Relaxed structures: YPd2Al

In YPd2Al, every Pd atom was replaced by Ag or Pt. Each began in the structure of YPd2Al, and the atoms and the lattice relaxed within its symmetry.

YAg2Al (P63/mmc), relaxed in r2SCAN:
{"group": "P6_3/mmc", "cell": {"a": 4.558, "c": 9.082}, "sites": [["Ag", "4f", "1/3", "2/3", 0.583], ["Al", "2a", 0, 0, 0], ["Y", "2c", "1/3", "2/3", 0.25]]}

YAg2Al (P63/mmc), relaxed in PBEsol:
{"group": "P6_3/mmc", "cell": {"a": 4.528, "c": 8.946}, "sites": [["Ag", "4f", "1/3", "2/3", 0.5837], ["Al", "2a", 0, 0, 0], ["Y", "2c", "1/3", "2/3", 0.25]]}

YAg2Al (P63/mmc), held on the lattice of YPd2Al, relaxed in r2SCAN:
{"group": "P6_3/mmc", "cell": {"a": 4.345, "c": 9.155}, "sites": [["Ag", "4f", "1/3", "2/3", 0.5826], ["Al", "2a", 0, 0, 0], ["Y", "2c", "1/3", "2/3", 0.25]]}

YAg2Al (P63/mmc), held on the lattice of YPd2Al, relaxed in PBEsol:
{"group": "P6_3/mmc", "cell": {"a": 4.326, "c": 9.014}, "sites": [["Ag", "4f", "1/3", "2/3", 0.5834], ["Al", "2a", 0, 0, 0], ["Y", "2c", "1/3", "2/3", 0.25]]}
